Relaxed structures: CuPAsN

In CuPAsN, every Cu atom was replaced by Li or Ag. Each began in the structure of CuPAsN, and the atoms and the lattice relaxed within its symmetry.

CuPAsN (I212121), relaxed in PBEsol (VASP):
{"group": "I2_12_12_1", "cell": {"a": 4.689, "b": 5.655, "c": 8.602}, "sites": [["As", "4a", 0.2305, 0.5, 0.75], ["Cu", "4c", 0, 0.25, 0.5689], ["N", "4b", 0.25, 0.1076, 0], ["P", "4c", 0, 0.25, 0.1013]]}

LiPAsN (I212121), unstable to distortion according to a learned potential, relaxed in PBEsol (VASP):
{"group": "I2_12_12_1", "cell": {"a": 4.878, "b": 5.561, "c": 8.355}, "sites": [["As", "4a", 0.2321, 0, 0.25], ["Li", "4c", 0, 0.25, 0.4703], ["N", "4b", 0.25, 0.3956, 0], ["P", "4c", 0, 0.25, 0.8993]]}

AgPAsN (I212121), relaxed in r2SCAN (VASP):
{"group": "I2_12_12_1", "cell": {"a": 4.959, "b": 6.249, "c": 8.609}, "sites": [["Ag", "4c", 0, 0.25, 0.5771], ["As", "4a", 0.2208, 0.5, 0.25], ["N", "4b", 0.25, 0.1496, 0], ["P", "4c", 0, 0.25, 0.0973]]}

AgPAsN (I212121), relaxed in PBEsol (VASP):
{"group": "I2_12_12_1", "cell": {"a": 4.944, "b": 6.149, "c": 8.585}, "sites": [["Ag", "4c", 0, 0.25, 0.5716], ["As", "4a", 0.2312, 0.5, 0.25], ["N", "4b", 0.25, 0.1412, 0], ["P", "4c", 0, 0.25, 0.0982]]}
